Relaxed structures: SnSi2

Films of SnSi2 with (110) faces were cut to different thicknesses. Each has the bulk's composition, and bare surfaces. The in-plane lattice was held at the bulk's, and all atoms relaxed.

SnSi2 (I4/mmm), relaxed in vdW-DF-cx (SIESTA):
{"group": "I4/mmm", "cell": {"a": 3.375, "c": 10.331}, "sites": [["Si", "4e", 0, 0, 0.2923], ["Sn", "2a", 0, 0, 0]]}

The (110) surface of SnSi2 (I4/mmm), 4.7 Å film, relaxed in PBEsol (VASP):
6
Lattice="5.6106 0.0034 0 -1.9851 4.2785 0 0 0 15.3581" pbc="T T F"
Sn -0.993 2.139 6.5
Si 1.8 0.835 6.611
Si 1.826 3.447 6.611
Si 2.818 1.308 8.747
Si 0.807 2.974 8.747
Sn 0 0 8.858

The (110) surface of SnSi2 (I4/mmm), 4.7 Å film, relaxed in vdW-DF-cx (SIESTA):
6
Lattice="5.6903 0.0091 0 -2.0089 4.33 0 0 0 15.3581" pbc="T T F"
Sn -1.004 2.165 6.459
Si 1.832 0.85 6.59
Si 1.849 3.489 6.59
Si 2.854 1.324 8.768
Si 0.828 3.015 8.768
Sn 0 0 8.899

The (110) surface of SnSi2 (I4/mmm), 7.1 Å film, relaxed in PBEsol (VASP):
9
Lattice="5.6106 0.0034 0 -1.9851 4.2785 0 0 0 17.7162" pbc="T T F"
Sn -0.993 2.139 6.492
Si 1.801 0.836 6.768
Si 1.824 3.446 6.768
Sn 0 0 8.858
Si 2.959 1.373 8.858
Si 0.667 2.909 8.858
Si 1.801 0.836 10.948
Si 1.824 3.446 10.948
Sn -0.993 2.139 11.224

The (110) surface of SnSi2 (I4/mmm), 7.1 Å film, relaxed in vdW-DF-cx (SIESTA):
9
Lattice="5.6903 0.0091 0 -2.0089 4.33 0 0 0 17.7162" pbc="T T F"
Sn -1.004 2.165 6.474
Si 1.829 0.848 6.731
Si 1.853 3.491 6.731
Sn 0 0 8.858
Si 2.979 1.382 8.858
Si 0.702 2.957 8.858
Si 1.829 0.848 10.985
Si 1.853 3.491 10.985
Sn -1.004 2.165 11.243

The (110) surface of SnSi2 (I4/mmm), 9.4 Å film, relaxed in PBEsol (VASP):
12
Lattice="5.6106 0.0034 0 -1.9851 4.2785 0 0 0 20.0742" pbc="T T F"
Si 1.874 0.87 6.542
Si 1.751 3.412 6.542
Sn -0.993 2.139 6.634
Si 2.751 1.276 8.797
Si 0.875 3.006 8.797
Sn 0 0 8.856
Sn -0.993 2.139 11.219
Si 1.867 0.866 11.277
Si 1.758 3.416 11.277
Sn 0 0 13.44
Si 2.744 1.273 13.532
Si 0.882 3.009 13.532

The (110) surface of SnSi2 (I4/mmm), 9.4 Å film, relaxed in vdW-DF-cx (SIESTA):
12
Lattice="5.6903 0.0091 0 -2.0089 4.33 0 0 0 20.0742" pbc="T T F"
Si 1.904 0.884 6.461
Si 1.777 3.456 6.461
Sn -1.004 2.165 6.582
Sn 0 0 8.849
Si 2.768 1.284 8.759
Si 0.913 3.055 8.759
Sn -1.004 2.165 11.225
Si 1.918 0.89 11.315
Si 1.763 3.449 11.315
Sn 0 0 13.492
Si 2.782 1.291 13.613
Si 0.9 3.048 13.613

The (110) surface of SnSi2 (I4/mmm), 11.8 Å film, relaxed in PBEsol (VASP):
15
Lattice="5.6106 0.0034 0 -1.9851 4.2785 0 0 0 22.4323" pbc="T T F"
Si 1.841 0.854 6.63
Si 1.784 3.428 6.63
Sn -0.993 2.139 6.692
Si 2.757 1.279 8.84
Si 0.869 3.003 8.84
Sn 0 0 8.936
Si 1.916 0.889 11.216
Sn -0.993 2.139 11.216
Si 1.71 3.393 11.216
Sn 0 0 13.497
Si 2.757 1.279 13.592
Si 0.869 3.003 13.592
Sn -0.993 2.139 15.74
Si 1.841 0.854 15.802
Si 1.784 3.428 15.802

The (110) surface of SnSi2 (I4/mmm), 11.8 Å film, relaxed in vdW-DF-cx (SIESTA):
15
Lattice="5.6903 0.0091 0 -2.0089 4.33 0 0 0 22.4323" pbc="T T F"
Si 1.862 0.864 6.564
Sn -1.004 2.165 6.636
Si 1.819 3.475 6.564
Si 2.786 1.292 8.804
Si 0.896 3.047 8.804
Sn 0 0 8.928
Si 1.958 0.909 11.216
Sn -1.004 2.165 11.216
Si 1.723 3.43 11.216
Sn 0 0 13.504
Si 2.786 1.292 13.628
Si 0.896 3.047 13.628
Sn -1.004 2.165 15.796
Si 1.862 0.864 15.868
Si 1.819 3.475 15.868
